Orthorhombic GdPrNi7P4 from first principles

The starting structure is that of Pr2Ni7P4 (Pmn21), with the Pr on one of its sites replaced by Gd.

VASP relaxed the atoms and the lattice in PBE+U, with PBE PAW potentials (P, Ni_pv, Pr_3, Gd), a 520 eV cutoff, Gaussian smearing of 0.1 eV, U = 6 eV on Gd f and 7×3×3 k-points along the computed cell's own vectors. The spins are collinear and spin–orbit coupling is left out, so no moment has an orbital part. An atom's moment is the part within a sphere round it, so the atoms' moments needn't add up to the cell's. In a test, a search of spin orders like the one below ended with antiparallel spins for three in four known antiferromagnets, and with parallel ones for seven in eight ferromagnets.

Computing times, on virtual CPUs of a shared Intel Xeon server
Method | k-points | Work | Runs | Total CPU time
PBE+U (VASP) | 7×3×3 | 1 cell of 26 atoms, relaxed | 4 | 32 h
A total includes any relaxation, mostly from another method's geometry, and further runs for band edges, spin states, other properties or references, whose cells and meshes can differ.

The 4f electrons of Pr are frozen in the core, as in Pr³⁺, so no computed moment includes theirs. By Hund's rules the free ion has 3.2 μB, from spin and orbit together, and a crystal's field can lower that. The PBE+U formation energy is against the pure elements, each relaxed by the same method, and has no fitted corrections. In a test on known compounds, such values lay typically 0.05 eV per atom from measured enthalpies, and over 0.18 in one case of ten. It doesn't show whether the crystal is stable against other compounds.

Property | Method and value
Net spin moment of the 26-atom cell, without the 4f electrons of Pr | PBE+U gives 14.21 μB
Formation energy | PBE+U gives −0.848 eV/atom
Volume | PBE+U gives 13.81 Å³ per atom

In PBE+U the state given has parallel spins, and no gap or one of under 0.1 eV. Its spins started with sizes of 1.5 μB on Ni and 7 μB on Gd. The crystal was first relaxed from a start with the spin of Gd opposed to those of the 3d metals, and two other patterns of signs were then tried at that geometry. The first state is the one given. The nearest other had antiparallel spins that cancel, and lay within 1 meV per atom of Gd of it, above or below. So small a difference leaves the true order open. The relaxation kept the symmetry of the atoms and their starting spins. Any distortions of under 0.02 Å were then averaged out.

The crystal is orthorhombic, Pmn21 (No. 31), with a = 3.751 Å, b = 9.217 Å, c = 10.388 Å. These and the sites are of the conventional cell, and the computed one has 26 atoms.

Element | Site | Position | Spin moment in PBE+U, without the 4f electrons of Pr (μB)
P | 2a | 0, 0.5240, 0.7181 | −0.01
P | 2a | 0, 0.8138, 0.2889 | 0.00
P | 2a | 0, 0.1559, 0.0889 | 0.00
P | 2a | 0, 0.1890, 0.4706 | −0.01
Ni | 2a | 0, 0.5799, 0.3078 | −0.02
Ni | 2a | 0, 0.3163, 0.2627 | −0.01
Ni | 2a | 0, 0.2581, 0.9033 | 0.00
Ni | 2a | 0, 0.8999, 0.0844 | −0.01
Ni | 2a | 0, 0.9396, 0.4805 | 0.00
Ni | 2a | 0, 0.2785, 0.6706 | −0.01
Ni | 2a | 0, 0.6919, 0.5719 | −0.01
Pr | 2a | 0, 0.9412, 0.7829 | 0.00
Gd | 2a | 0, 0.5636, 0.0005 | 6.89